Relaxed structures: LaYS3

In LaYS3, one Y atom in 6 was replaced by Mg or Ca. All runs used one cell of 30 atoms, in which the atoms and the lattice relaxed.

Ca substituting for Y in LaYS3 (P3m1), 1 in 6, spin-polarized, relaxed in PBE (GPAW):
{"group": "P31m", "cell": {"a": 7.842, "c": 14.29}, "sites": [["Ca", "1a", 0, 0, 0.6224], ["La", "3c", 0, 0.6654, 0.3859], ["La", "3c", 0, 0.6672, 0.8862], ["S", "1a", 0, 0, 0.3173], ["S", "1a", 0, 0, 0.823], ["S", "2b", "1/3", "2/3", 0.3143], ["S", "2b", "1/3", "2/3", 0.8194], ["S", "3c", 0, 0.3359, 0.004], ["S", "3c", 0, 0.3437, 0.4982], ["S", "3c", 0, 0.6607, 0.6706], ["S", "3c", 0, 0.6675, 0.1684], ["Y", "1a", 0, 0, 0.1264], ["Y", "2b", "1/3", "2/3", 0.1248], ["Y", "2b", "1/3", "2/3", 0.6271]]}
